Relaxed structures: UPt2Ge2

In UPt2Ge2, every U atom was replaced by Y, La or Lu. Each began in the structure of UPt2Ge2, and the atoms and the lattice relaxed within its symmetry.

UPt2Ge2 (I4/mmm), spin-polarized, unstable to distortion according to a learned potential, relaxed in PBEsol:
{"group": "I4/mmm", "cell": {"a": 4.088, "c": 10.569}, "sites": [["Ge", "4e", 0, 0, 0.3875], ["Pt", "4d", 0, 0.5, 0.25], ["U", "2a", 0, 0, 0]]}

LaPt2Ge2 (I4/mmm), unstable to distortion according to a learned potential, relaxed in PBEsol:
{"group": "I4/mmm", "cell": {"a": 4.357, "c": 10.097}, "sites": [["Ge", "4e", 0, 0, 0.375], ["La", "2a", 0, 0, 0], ["Pt", "4d", 0, 0.5, 0.25]]}

LaPt2Ge2 (I4/mmm), held on the lattice of UPt2Ge2, relaxed in PBEsol:
{"group": "I4/mmm", "cell": {"a": 4.089, "c": 10.569}, "sites": [["Ge", "4e", 0, 0, 0.3846], ["La", "2a", 0, 0, 0], ["Pt", "4d", 0, 0.5, 0.25]]}
